Relaxed structures: Nb3Ga

The amount of Al in Nb3Ga was varied, by putting it in place of one Ga atom in cells of 32 and 16 atoms. In each cell the atoms and the lattice relaxed.

Nb3Ga (Pm-3n), relaxed in revTPSS (VASP):
{"group": "Pm-3n", "cell": {"a": 5.154}, "sites": [["Ga", "2a", 0, 0, 0], ["Nb", "6c", 0, 0.5, 0.25]]}

Al substituting for Ga in Nb3Ga (Pm-3n), 12.5% Al, relaxed in r2SCAN (VASP):
{"group": "Im-3", "cell": {"a": 10.319}, "sites": [["Al", "2a", 0, 0, 0], ["Ga", "6b", 0, 0, 0.5], ["Ga", "8c", 0.25, 0.25, 0.25], ["Nb", "24g", 0, 0.2497, 0.3753], ["Nb", "24g", 0, 0.2502, 0.125]]}

Al substituting for Ga in Nb3Ga (Pm-3n), 12.5% Al, relaxed in PBEsol (VASP):
{"group": "Im-3", "cell": {"a": 10.238}, "sites": [["Al", "2a", 0, 0, 0], ["Ga", "6b", 0, 0, 0.5], ["Ga", "8c", 0.25, 0.25, 0.25], ["Nb", "24g", 0, 0.2496, 0.3754], ["Nb", "24g", 0, 0.2507, 0.1246]]}

Al substituting for Ga in Nb3Ga (Pm-3n), 25% Al, relaxed in r2SCAN (VASP):
{"group": "Fm-3", "cell": {"a": 10.326}, "sites": [["Al", "4a", 0, 0, 0], ["Ga", "4b", 0, 0, 0.5], ["Ga", "8c", 0.25, 0.25, 0.25], ["Nb", "48h", 0, 0.1244, 0.2503]]}

Al substituting for Ga in Nb3Ga (Pm-3n), 25% Al, relaxed in PBEsol (VASP):
{"group": "Fm-3", "cell": {"a": 10.245}, "sites": [["Al", "4a", 0, 0, 0], ["Ga", "4b", 0, 0, 0.5], ["Ga", "8c", 0.25, 0.25, 0.25], ["Nb", "48h", 0, 0.1242, 0.2507]]}

Al substituting for Ga in Nb3Ga (Pm-3n), 25% Al, relaxed in revTPSS (VASP):
{"group": "Fm-3", "cell": {"a": 10.318}, "sites": [["Al", "4a", 0, 0, 0], ["Ga", "4b", 0, 0, 0.5], ["Ga", "8c", 0.25, 0.25, 0.25], ["Nb", "48h", 0, 0.1246, 0.2508]]}
